Computed properties of Ba2Ca2As2O (I4/mmm)

The starting structure is a calculated one, made by putting other elements into a structure from the Materials Project or the Crystallography Open Database and relaxing it with the learned potential PET-OMat.

r2SCAN: meta-GGA DFT (VASP), gave the structure
HSE06: hybrid DFT (VASP), at the r2SCAN geometry
PBEsol: plane-wave DFT (VASP), relaxed for itself

Computing times, on virtual CPUs of a shared Intel Xeon server
Method | k-points | One run
r2SCAN (VASP) | 9×9×9 | not given
r2SCAN (GPAW) | 9×9×9 | 32 min on 8 CPUs
PBEsol (VASP) | 9×9×9 | not given
r2SCAN+rVV10 (VASP) | 9×9×9 | not given
MS-PBEl (VASP) | 9×9×9 | not given
SCAN0 (VASP) | 5×5×5 | not given
HSE06 (VASP) | 8×8×8 | not given
One run is the wall time to compute the 7-atom cell from scratch, at fixed geometry with those k-points, plus any analysis of its bands, orbitals and charges, which differs between methods. HSE06 (VASP) takes its exact exchange from every second k-point along each axis.

data_Ba2Ca2As2O
_symmetry_space_group_name_H-M 'I4/mmm'
_symmetry_Int_Tables_number 139
_cell_length_a 4.719
_cell_length_b 4.719
_cell_length_c 16.99
_cell_angle_alpha 90
_cell_angle_beta 90
_cell_angle_gamma 90
loop_
_atom_site_label
_atom_site_fract_x
_atom_site_fract_y
_atom_site_fract_z
O1 0 0 0
Ca1 0 0.5 0
As1 0 0 0.375
Ba1 0 0 0.1687

Ba has 5 As at 3.42 to 3.50 and 1 O at 2.87 Å; Ca has 4 As at 3.17 and 2 O at 2.36 Å.

Band gap (eV): r2SCAN gives 0.84, HSE06 gives 1.17, PBEsol gives 0.37
Formation energy (eV/atom): r2SCAN gives −1.979, PBEsol gives −1.769
Volume per atom (Å³): r2SCAN gives 27.02, PBEsol gives 26.14
Harmonic-mean electron mass (m_e): r2SCAN gives 0.239, PBEsol gives 0.143
Harmonic-mean hole mass (m_e): r2SCAN gives 0.30, PBEsol gives 0.20

In r2SCAN the gap is direct; the valence edge is mainly As p; the conduction edge is mainly Ba d. SCAN0 typically makes a semiconductor's gap 0.7 eV too wide. The hybrid SCAN0 in the program VASP disagrees on the band gap, giving 2.00 eV.

At 0 K, the machine-learned potential MACE-MPA-0 finds no imaginary vibration in a supercell of 28 atoms.